Relaxed structures: MoSSe

In MoSSe, every Mo atom was replaced by Nb, Sn or Re. Each began in the structure of MoSSe, and the atoms and the lattice relaxed within its symmetry.

MoSSe (R3m), relaxed in LDA (GPAW):
{"group": "R3m", "cell": {"a": 3.186, "c": 18.368}, "sites": [["Mo", "3a", 0, 0, 0.9974], ["S", "3a", 0, 0, 0.2484], ["Se", "3a", 0, 0, 0.4229]]}

MoSSe (R3m), relaxed in optB88-vdW (CP2K):
{"group": "R3m", "cell": {"a": 3.283, "c": 19.161}, "sites": [["Mo", "3a", 0, 0, 0.9974], ["S", "3a", 0, 0, 0.2505], ["Se", "3a", 0, 0, 0.4207]]}

NbSSe (R3m), relaxed in optB88-vdW (CP2K):
{"group": "R3m", "cell": {"a": 3.431, "c": 18.864}, "sites": [["Nb", "3a", 0, 0, 0.0035], ["S", "3a", 0, 0, 0.7503], ["Se", "3a", 0, 0, 0.5774]]}

SnSSe (R3m), unstable to distortion according to a learned potential, relaxed in LDA (GPAW):
{"group": "R3m", "cell": {"a": 3.701, "c": 16.426}, "sites": [["S", "3a", 0, 0, 0.7654], ["Se", "3a", 0, 0, 0.5632], ["Sn", "3a", 0, 0, 0.0027]]}

SnSSe (R3m), unstable to distortion according to a learned potential, relaxed in optB88-vdW (CP2K):
{"group": "R3m", "cell": {"a": 3.863, "c": 17.039}, "sites": [["S", "3a", 0, 0, 0.2357], ["Se", "3a", 0, 0, 0.4356], ["Sn", "3a", 0, 0, 0.9974]]}

ReSSe (R3m), unstable to distortion according to a learned potential, relaxed in LDA (GPAW):
{"group": "R3m", "cell": {"a": 3.086, "c": 19.174}, "sites": [["Re", "3a", 0, 0, 0.005], ["S", "3a", 0, 0, 0.7505], ["Se", "3a", 0, 0, 0.5757]]}

ReSSe (R3m), unstable to distortion according to a learned potential, relaxed in optB88-vdW (CP2K):
{"group": "R3m", "cell": {"a": 3.244, "c": 19.136}, "sites": [["Re", "3a", 0, 0, 0.9953], ["S", "3a", 0, 0, 0.2512], ["Se", "3a", 0, 0, 0.4222]]}

NbSSe (R3m), held on the lattice of MoSSe, relaxed in PBE+D3(BJ) (VASP):
{"group": "R3m", "cell": {"a": 3.216, "c": 18.389}, "sites": [["Nb", "3a", 0, 0, 0.0032], ["S", "3a", 0, 0, 0.7552], ["Se", "3a", 0, 0, 0.5729]]}

NbSSe (R3m), held on the lattice of MoSSe, relaxed in LDA (GPAW):
{"group": "R3m", "cell": {"a": 3.186, "c": 18.367}, "sites": [["Nb", "3a", 0, 0, 0.0032], ["S", "3a", 0, 0, 0.7545], ["Se", "3a", 0, 0, 0.5736]]}

NbSSe (R3m), held on the lattice of MoSSe, relaxed in optB88-vdW (CP2K):
{"group": "R3m", "cell": {"a": 3.283, "c": 19.163}, "sites": [["Nb", "3a", 0, 0, 0.9968], ["S", "3a", 0, 0, 0.2481], ["Se", "3a", 0, 0, 0.4238]]}
